Relaxed structures: PtS

In PtS, one Pt atom in 16 was replaced by Mo, Cd or Sn. All runs used one cell of 32 atoms, in which the atoms and the lattice relaxed.

PtS (P42/mmc), relaxed in BEEF-vdW (VASP):
{"group": "P4_2/mmc", "cell": {"a": 3.539, "c": 6.16}, "sites": [["Pt", "2d", 0, 0.5, 0.5], ["S", "2e", 0, 0, 0.25]]}

Mo substituting for Pt in PtS (P42/mmc), 1 in 16, spin-polarized, relaxed in r2SCAN (our DFT code) (doubtful: the cell's symmetry or starting geometry may have kept it from a lower structure):
{"group": "Fmm2", "cell": {"a": 12.186, "b": 13.926, "c": 14.052}, "sites": [["Mo", "4a", 0, 0, 0.0666], ["Pt", "4a", 0, 0, 0.3817], ["Pt", "4a", 0, 0, 0.6239], ["Pt", "4a", 0, 0, 0.8762], ["Pt", "8c", 0, 0.2482, 0.1301], ["Pt", "8c", 0, 0.2484, 0.3725], ["Pt", "16e", 0.2473, 0.1261, 0.0017], ["Pt", "16e", 0.2492, 0.1196, 0.2505], ["S", "16e", 0.1208, 0.1204, 0.1275], ["S", "16e", 0.1254, 0.1271, 0.8741], ["S", "16e", 0.1258, 0.1237, 0.377], ["S", "16e", 0.126, 0.1251, 0.6258]]}

Mo substituting for Pt in PtS (P42/mmc), 1 in 16, spin-polarized, relaxed in PBEsol (our DFT code):
{"group": "Fmm2", "cell": {"a": 12.095, "b": 13.818, "c": 13.964}, "sites": [["Mo", "4a", 0, 0, 0.0639], ["Pt", "4a", 0, 0, 0.3866], ["Pt", "4a", 0, 0, 0.6214], ["Pt", "4a", 0, 0, 0.8753], ["Pt", "8c", 0, 0.2475, 0.1331], ["Pt", "8c", 0, 0.2477, 0.3693], ["Pt", "16e", 0.2462, 0.127, 0.0019], ["Pt", "16e", 0.2489, 0.1148, 0.2505], ["S", "16e", 0.1201, 0.1189, 0.1279], ["S", "16e", 0.1254, 0.1275, 0.8734], ["S", "16e", 0.1263, 0.125, 0.6258], ["S", "16e", 0.1264, 0.1231, 0.3776]]}

Mo substituting for Pt in PtS (P42/mmc), 1 in 16, spin-polarized, relaxed in BEEF-vdW (VASP) (doubtful):
{"group": "Fmm2", "cell": {"a": 12.321, "b": 14.13, "c": 14.213}, "sites": [["Mo", "4a", 0, 0, 0.0664], ["Pt", "4a", 0, 0, 0.3818], ["Pt", "4a", 0, 0, 0.6252], ["Pt", "4a", 0, 0, 0.8767], ["Pt", "8c", 0, 0.2481, 0.3744], ["Pt", "8c", 0, 0.2482, 0.1283], ["Pt", "16e", 0.2478, 0.1245, 0.0015], ["Pt", "16e", 0.2492, 0.1201, 0.2504], ["S", "16e", 0.1209, 0.1207, 0.1267], ["S", "16e", 0.1256, 0.1275, 0.8746], ["S", "16e", 0.1258, 0.1249, 0.6259], ["S", "16e", 0.1258, 0.1236, 0.3771]]}

Mo substituting for Pt in PtS (P42/mmc), 1 in 16, spin-polarized, relaxed in r2SCAN+rVV10 (our DFT code) (doubtful: the cell's symmetry or starting geometry may have kept it from a lower structure):
{"group": "Fmm2", "cell": {"a": 12.188, "b": 13.831, "c": 13.973}, "sites": [["Mo", "4a", 0, 0, 0.0658], ["Pt", "4a", 0, 0, 0.3826], ["Pt", "4a", 0, 0, 0.6233], ["Pt", "4a", 0, 0, 0.8751], ["Pt", "8c", 0, 0.2481, 0.1309], ["Pt", "8c", 0, 0.2483, 0.3718], ["Pt", "16e", 0.247, 0.1266, 0.0019], ["Pt", "16e", 0.2491, 0.1189, 0.2505], ["S", "16e", 0.1206, 0.12, 0.1278], ["S", "16e", 0.1254, 0.1272, 0.8738], ["S", "16e", 0.126, 0.1237, 0.3772], ["S", "16e", 0.1262, 0.1251, 0.6258]]}

Cd substituting for Pt in PtS (P42/mmc), 1 in 16, relaxed in r2SCAN (our DFT code):
{"group": "Fmm2", "cell": {"a": 12.301, "b": 14.147, "c": 13.969}, "sites": [["Cd", "4a", 0, 0, 0.0815], ["Pt", "4a", 0, 0, 0.3742], ["Pt", "4a", 0, 0, 0.6231], ["Pt", "4a", 0, 0, 0.8789], ["Pt", "8c", 0, 0.2463, 0.6276], ["Pt", "8c", 0, 0.2496, 0.3722], ["Pt", "16e", 0.2468, 0.1322, 0.4994], ["Pt", "16e", 0.2482, 0.126, 0.7502], ["S", "16e", 0.124, 0.1251, 0.3732], ["S", "16e", 0.1241, 0.1246, 0.6251], ["S", "16e", 0.1249, 0.1265, 0.8762], ["S", "16e", 0.1299, 0.1347, 0.1245]]}

Cd substituting for Pt in PtS (P42/mmc), 1 in 16, relaxed in PBEsol (our DFT code):
{"group": "Fmm2", "cell": {"a": 12.206, "b": 14.044, "c": 13.896}, "sites": [["Cd", "4a", 0, 0, 0.0789], ["Pt", "4a", 0, 0, 0.378], ["Pt", "4a", 0, 0, 0.6203], ["Pt", "4a", 0, 0, 0.8791], ["Pt", "8c", 0, 0.2467, 0.631], ["Pt", "8c", 0, 0.2497, 0.3691], ["Pt", "16e", 0.2471, 0.1354, 0.4995], ["Pt", "16e", 0.2486, 0.1234, 0.7503], ["S", "16e", 0.1241, 0.1252, 0.3736], ["S", "16e", 0.1244, 0.1248, 0.6251], ["S", "16e", 0.125, 0.1266, 0.8758], ["S", "16e", 0.1296, 0.1341, 0.1247]]}

Cd substituting for Pt in PtS (P42/mmc), 1 in 16, relaxed in BEEF-vdW (VASP):
{"group": "Fmm2", "cell": {"a": 12.405, "b": 14.346, "c": 14.138}, "sites": [["Cd", "4a", 0, 0, 0.0856], ["Pt", "4a", 0, 0, 0.3731], ["Pt", "4a", 0, 0, 0.6235], ["Pt", "4a", 0, 0, 0.8791], ["Pt", "8c", 0, 0.2457, 0.6269], ["Pt", "8c", 0, 0.2496, 0.3727], ["Pt", "16e", 0.2468, 0.1314, 0.4993], ["Pt", "16e", 0.2482, 0.1265, 0.7501], ["S", "16e", 0.1239, 0.1251, 0.373], ["S", "16e", 0.1241, 0.1243, 0.625], ["S", "16e", 0.1248, 0.1264, 0.8762], ["S", "16e", 0.1302, 0.1355, 0.1244]]}

Cd substituting for Pt in PtS (P42/mmc), 1 in 16, relaxed in r2SCAN+rVV10 (our DFT code):
{"group": "Fmm2", "cell": {"a": 12.308, "b": 14.046, "c": 13.888}, "sites": [["Cd", "4a", 0, 0, 0.0796], ["Pt", "4a", 0, 0, 0.3749], ["Pt", "4a", 0, 0, 0.6228], ["Pt", "4a", 0, 0, 0.8781], ["Pt", "8c", 0, 0.2466, 0.6282], ["Pt", "8c", 0, 0.2496, 0.3718], ["Pt", "16e", 0.2469, 0.1326, 0.4995], ["Pt", "16e", 0.2483, 0.1255, 0.7503], ["S", "16e", 0.1241, 0.1251, 0.3734], ["S", "16e", 0.1242, 0.1247, 0.6252], ["S", "16e", 0.1249, 0.1265, 0.876], ["S", "16e", 0.1297, 0.1341, 0.1247]]}

Sn substituting for Pt in PtS (P42/mmc), 1 in 16, relaxed in r2SCAN (our DFT code):
{"group": "Fmm2", "cell": {"a": 12.313, "b": 14.071, "c": 14.088}, "sites": [["Pt", "4a", 0, 0, 0.3761], ["Pt", "4a", 0, 0, 0.6261], ["Pt", "4a", 0, 0, 0.8805], ["Pt", "8c", 0, 0.2482, 0.627], ["Pt", "8c", 0, 0.2497, 0.3763], ["Pt", "16e", 0.2475, 0.1303, 0.5013], ["Pt", "16e", 0.2479, 0.1292, 0.7526], ["S", "16e", 0.1243, 0.1253, 0.6268], ["S", "16e", 0.1247, 0.1255, 0.3757], ["S", "16e", 0.1259, 0.1265, 0.8768], ["S", "16e", 0.1312, 0.1336, 0.1276], ["Sn", "4a", 0, 0, 0.0704]]}

Sn substituting for Pt in PtS (P42/mmc), 1 in 16, relaxed in PBEsol (our DFT code):
{"group": "Fmm2", "cell": {"a": 12.231, "b": 13.977, "c": 14.006}, "sites": [["Pt", "4a", 0, 0, 0.3782], ["Pt", "4a", 0, 0, 0.6256], ["Pt", "4a", 0, 0, 0.88], ["Pt", "8c", 0, 0.2487, 0.6275], ["Pt", "8c", 0, 0.2497, 0.3758], ["Pt", "16e", 0.2476, 0.1319, 0.5012], ["Pt", "16e", 0.2482, 0.1292, 0.7525], ["S", "16e", 0.1245, 0.1256, 0.6269], ["S", "16e", 0.1246, 0.1256, 0.3759], ["S", "16e", 0.126, 0.1268, 0.8768], ["S", "16e", 0.1313, 0.1337, 0.1273], ["Sn", "4a", 0, 0, 0.0698]]}

Sn substituting for Pt in PtS (P42/mmc), 1 in 16, relaxed in BEEF-vdW (VASP):
{"group": "Fmm2", "cell": {"a": 12.426, "b": 14.281, "c": 14.249}, "sites": [["Pt", "4a", 0, 0, 0.3708], ["Pt", "4a", 0, 0, 0.6233], ["Pt", "4a", 0, 0, 0.8737], ["Pt", "8c", 0, 0.2479, 0.6228], ["Pt", "8c", 0, 0.2495, 0.8734], ["Pt", "16e", 0.2474, 0.1304, 0.7483], ["Pt", "16e", 0.2479, 0.1292, 0.4971], ["S", "16e", 0.1242, 0.1252, 0.6228], ["S", "16e", 0.1245, 0.1254, 0.874], ["S", "16e", 0.1258, 0.1269, 0.3728], ["S", "16e", 0.1314, 0.1343, 0.1222], ["Sn", "4a", 0, 0, 0.1791]]}

Sn substituting for Pt in PtS (P42/mmc), 1 in 16, relaxed in r2SCAN+rVV10 (our DFT code):
{"group": "Fmm2", "cell": {"a": 12.321, "b": 13.967, "c": 14.007}, "sites": [["Pt", "4a", 0, 0, 0.3763], ["Pt", "4a", 0, 0, 0.6262], ["Pt", "4a", 0, 0, 0.8797], ["Pt", "8c", 0, 0.2485, 0.627], ["Pt", "8c", 0, 0.2498, 0.3764], ["Pt", "16e", 0.2477, 0.1302, 0.5013], ["Pt", "16e", 0.248, 0.1292, 0.7526], ["S", "16e", 0.1244, 0.1254, 0.6269], ["S", "16e", 0.1247, 0.1255, 0.3758], ["S", "16e", 0.126, 0.1264, 0.8767], ["S", "16e", 0.131, 0.133, 0.1277], ["Sn", "4a", 0, 0, 0.07]]}
